Zn6NPBi2 (Fm-3m)

This crystal was modelled from Mg6NAsBi2 (Fm-3m) by replacing Mg by Zn, then replacing As by P.

Method
r2SCAN: meta-GGA DFT (VASP), gave the structure
HSE06: hybrid DFT (VASP), at the r2SCAN geometry

Computing times, on virtual CPUs of a shared Intel Xeon server
Method | k-points | One run
r2SCAN (VASP) | 6×6×6 | not given
r2SCAN (GPAW) | 6×6×6 | 8.6 min on 8 CPUs
HSE06 (VASP) | 6×6×6 | not given
One run is the wall time to compute the 10-atom cell from scratch, at fixed geometry with those k-points, plus any analysis of its bands, orbitals and charges, which differs between methods. HSE06 (VASP) takes its exact exchange from every second k-point along each axis.

A machine-learned potential finds that this structure, once disturbed, distorts and gains at least 179 meV per atom. In a related crystal, the density of states at E_F still moved on a denser k-mesh. The formation energy's elemental references include orthorhombic P. HSE06 tends to make a metal's bands too wide and its moments too large, so a GGA is often nearer to measurement. The density of states is a broadened average over interpolated bands, and can be 20% or more from the value at the Fermi level itself.

Structure
The crystal is cubic (Fm-3m). Its primitive cell in JSON:
{"lattice_angstrom": [[0.0, 4.5011, 4.5011], [4.5011, 0.0, 4.5011], [4.5011, 4.5011, 0.0]], "species": ["N", "Zn", "Zn", "Zn", "Zn", "Zn", "Zn", "P", "Bi", "Bi"], "fractional": [[0.5, 0.5, 0.5], [0.7294, 0.2706, 0.2706], [0.2706, 0.7294, 0.7294], [0.2706, 0.7294, 0.2706], [0.7294, 0.2706, 0.7294], [0.2706, 0.2706, 0.7294], [0.7294, 0.7294, 0.2706], [0.0, 0.0, 0.0], [0.25, 0.25, 0.25], [0.75, 0.75, 0.75]]}

Stability
At 0 K, the machine-learned potential PET-OMat-S finds it unstable, with imaginary vibration at the zone centre (down to 108i cm⁻¹). In r2SCAN it is unstable against its elements.

Properties
Property | r2SCAN | HSE06
Formation energy (eV/atom) | 0.259 | n/a
Volume per atom (Å³) | 18.24 | n/a
Density of states at E_F (states/eV per atom) | 0.35 | 0.21

It has no band gap in r2SCAN, and the states at the Fermi level are mainly Bi p and Zn s. It has none in HSE06 either. VdW-DF2 in the program VASP disagrees on the volume per atom, giving 21.49 Å³.